Crystal record: MgHf4N5 (I4/m)

The starting structure is a calculated one from the Open Quantum Materials Database.

Method
Our DFT code relaxed the cell in r2SCAN, with our DFT code's soft PAW datasets, plane waves to 500 eV, Gaussian smearing of 0.1 eV. A copy was also relaxed with PBEsol (our DFT code) and the machine-learned potential PET-OMat-S.

Computing times, on virtual CPUs of a shared AMD EPYC server
Method | k-points | One run
r2SCAN (our DFT code) | 8×8×8 | 91 s on 1 CPU
r2SCAN (VASP) | 8×8×8 | not given
PBEsol (our DFT code) | 8×8×8 | 65 s on 1 CPU
v2-sregTM (VASP) | 8×8×8 | not given
r2SCAN+D3(BJ)-ATM (our DFT code) | 8×8×8 | 60 s on 1 CPU
HSE06 (our DFT code) | 8×8×8 | 63 s on 12 CPUs
HSE12s (our DFT code) | 8×8×8 | 1.9 min on 12 CPUs
PET-OMat-S | n/a | under 1 s on 1 CPU
One run is the wall time to compute the 10-atom cell from scratch, at fixed geometry with those k-points, plus any analysis of its bands, orbitals and charges, which differs between methods.

The density of states is a broadened average over interpolated bands, and can be 20% or more from the value at the Fermi level itself.

Structure
The crystal is tetragonal (I4/m). Its primitive cell in POSCAR format:
MgHf4N5
1.0
-3.5561 3.5561 2.2417
3.5561 -3.5561 2.2417
3.5561 3.5561 -2.2417
N Mg Hf
5 1 4
Direct
0.5 0.5 0
0.0962 0.7022 0.7984
0.9038 0.2978 0.2016
0.2978 0.0962 0.3941
0.7022 0.9038 0.6059
0 0 0
0.2014 0.3958 0.5972
0.7986 0.6042 0.4028
0.6042 0.2014 0.8057
0.3958 0.7986 0.1943

Stability
At 0 K, PBEsol finds no imaginary vibration at the zone centre.

Properties
Property | r2SCAN | PBEsol | PET-OMat-S
Formation energy (eV/atom) | −1.828 | −1.778 | −1.716
Volume per atom (Å³) | 11.34 | 11.19 | 11.43
Bulk modulus (GPa) | n/a | 258 | 238
Density of states at E_F (states/eV per atom) | 0.20 | 0.21 | n/a
Shear modulus (GPa) | n/a | 183 | 163
Debye temperature from elasticity (K) | n/a | 575 | 545
Highest phonon at Γ (cm⁻¹) | n/a | 565 | 542

It has no band gap in r2SCAN, and the states at the Fermi level are mainly Hf d. It has none in HSE06 or HSE12s either.